Orthorhombic Ca2Al3Ga5 from first principles

This crystal was modelled from CaAl4 (I4/mmm) by replacing 62.5% of the Al by Ga in an ordered pattern.

The geometry is from PBEsol (our DFT code, 420 eV cutoff) under symmetry constraints. Single-point runs followed with the hybrid HSE06 (our DFT code) and the hybrid HISS (our DFT code). Values from the machine-learned potential PET-MAD-S 1.6 follow a separate relaxation.

Computing times, on virtual CPUs of a shared Intel Xeon server
Method | k-points | One run
PBEsol (our DFT code) | 8×7×8 | 2.6 min on 1 CPU
MS-PBEl (VASP) | 8×7×8 | not given
r2SCAN (VASP) | 8×7×8 | not given
HISS (our DFT code) | 8×7×8 | 2.8 min on 12 CPUs
HSE06 (our DFT code) | 8×7×8 | 2.3 min on 12 CPUs
PET-MAD-S 1.6 | n/a | under 1 s on 1 CPU
One run is the wall time to compute the 10-atom cell from scratch, at fixed geometry with those k-points, plus any analysis of its bands, orbitals and charges, which differs between methods.

PBEsol: This metal's shear constants change too much with the k-mesh or smearing to give. HSE06 tends to make a metal's bands too wide and its moments too large, so a GGA is often nearer to measurement. HISS tends to make a metal's bands too wide and its moments too large, so a GGA is often nearer to measurement. HISS is a doubly range-separated hybrid on PBE, with exact exchange only at middle range. The density of states is a broadened average over interpolated bands, and can be 20% or more from the value at the Fermi level itself.

The crystal is orthorhombic (C222). Its primitive cell in POSCAR format:
Ca2Al3Ga5
1.0
4.2357 4.2357 0
4.2323 -4.2323 0
-2.1178 -2.1178 -5.4381
Al Ga Ca
3 5 2
Direct
0 0.75 0.5
0.5 0.25 0.5
0 0.25 0.5
0.5 0.75 0.5
0.1101 0.4985 0.2249
0.6148 0.0015 0.2249
0.3852 0.0015 0.7751
0.8899 0.4985 0.7751
0 0.9988 0
0.5 0.5012 0

At 0 K, PET-MAD-S 1.6 finds no imaginary vibration in a supercell of 80 atoms. Its PBEsol energy of mixing from CaAl4 and CaGa4 in the I4/mmm structure is −55 meV/atom.

Property | Method and value
Formation energy (eV/atom) | PBEsol gives −0.369, PET-MAD-S 1.6 gives −0.408
Volume per atom (Å³) | PBEsol gives 19.50, PET-MAD-S 1.6 gives 19.71
Bulk modulus (GPa) | PET-MAD-S 1.6 gives 59
Density of states within 0.4 eV of E_F (states/eV per atom) | PBEsol gives 0.30, HSE06 gives 0.23, HISS gives 0.22

It has no band gap in PBEsol. It has none in HISS or HSE06 either.